Relaxed structures: ZrTiSi4

Shear strain was applied to ZrTiSi4 between [010] and [100]. The strain is the decrease of the right angle between them, in hundredths of a radian. Indices refer to the conventional cell of the ordered crystal (F222). Only the atoms relaxed in the strained cells.

ZrTiSi4 (F222), +1.12% shear strain between [010] and [100], relaxed in PBE (Quantum ESPRESSO):
{"group": "C2", "cell": {"a": 4.967, "b": 8.811, "c": 4.896, "beta": 119.84}, "sites": [["Si", "4c", 0.1559, 0.25, 0.8121], ["Si", "4c", 0.1584, 0, 0.3194], ["Ti", "2b", 0, 0.7495, 0.5], ["Zr", "2a", 0, 0.5005, 0]]}

ZrTiSi4 (F222), +2.25% shear strain between [010] and [100], relaxed in PBE (Quantum ESPRESSO):
{"group": "C2", "cell": {"a": 4.967, "b": 8.811, "c": 4.871, "beta": 119.35}, "sites": [["Si", "4c", 0.1557, 0.25, 0.812], ["Si", "4c", 0.1571, 0.0001, 0.3193], ["Ti", "2b", 0, 0.7489, 0.5], ["Zr", "2a", 0, 0.501, 0]]}

ZrTiSi4 (F222), +3.38% shear strain between [010] and [100], relaxed in PBE (Quantum ESPRESSO):
{"group": "C2", "cell": {"a": 4.967, "b": 8.811, "c": 4.847, "beta": 118.87}, "sites": [["Si", "4c", 0.1553, 0.2499, 0.8118], ["Si", "4c", 0.1556, 0.0001, 0.319], ["Ti", "2b", 0, 0.7484, 0.5], ["Zr", "2a", 0, 0.5015, 0]]}
